Computed properties of Os4Rh5 (I4/mmm)

Os4Rh5 was derived from Ru4Pt5 (I4/mmm) by replacing Ru by Os, then replacing Pt by Rh.

Method
The DFT code relaxed the cell in r2SCAN, with the DFT code's soft PAW datasets, plane waves to 500 eV, Gaussian smearing of 0.1 eV. A copy was also relaxed with the hybrid HSE06, PBEsol and the machine-learned potential PET-OMat-S.

Computing times, on virtual CPUs of a shared AMD EPYC server
Method | k-points | One run
r2SCAN | 9×9×9 | 79 s on 1 CPU
PBEsol | 9×9×9 | 48 s on 1 CPU
r2SCAN+rVV10 | 9×9×9 | 43 s on 2 CPUs
HSE06 | 9×9×9 | 34 s on 16 CPUs
PET-OMat-S | n/a | under 1 s on 1 CPU
PBEsol+DMFT (w2dynamics) | 10×10×10 | not given
One run is the wall time to compute the 9-atom cell from scratch, at fixed geometry with those k-points, plus any analysis of its bands, orbitals and charges, which differs between methods. DMFT's k-points and times are for primitive cells, which can have fewer atoms, and one run covers its bands and all the iterations of its loop.

HSE06 tends to make a metal's bands too wide and its moments too large, so a GGA is often nearer to measurement. The density of states is a broadened average over interpolated bands, and can be 20% or more from the value at the Fermi level itself.

Structure
The crystal is tetragonal (I4/mmm). Its primitive cell in POSCAR format:
Os4Rh5
1.0
-4.0468 4.0468 1.9056
4.0468 -4.0468 1.9056
4.0468 4.0468 -1.9056
Os Rh
4 5
Direct
0 0.34 0.34
0 0.66 0.66
0.34 0 0.34
0.66 0 0.66
0 0 0
0.3312 0.3312 0.6624
0.6688 0.6688 0.3376
0.3312 0.6688 0
0.6688 0.3312 0

Properties
Property | r2SCAN | HSE06 | PBEsol | PET-OMat-S
Formation energy (eV/atom) | 0.032 | 0.021 | 0.024 | 0.026
Volume per atom (Å³) | 13.87 | 13.64 | 13.69 | 14.20
Bulk modulus (GPa) | 334 | n/a | 346 | 291
Density of states at E_F (states/eV per atom) | 0.78 | 0.61 | 0.80 | n/a
Shear modulus (GPa) | 204 | n/a | 214 | 172
Debye temperature from elasticity (K) | 476 | n/a | 487 | 439
Highest phonon at Γ (cm⁻¹) | n/a | n/a | 237 | 226

It has no band gap in r2SCAN, and the states at the Fermi level are mainly Rh d and Os d. It has none in HSE06 either. Dynamical mean-field theory (PBEsol+DMFT in w2dynamics; U = 4.5 eV and J = 0.67 eV on Rh d) describes the paramagnet at 600 K. Such results depend on U and J. The paramagnet is a Fermi liquid. It has a mass enhancement of 1.1 and no large unscreened d moment.

Stability
At 0 K, PBEsol finds no imaginary vibration at the zone centre. In r2SCAN it is unstable against its elements.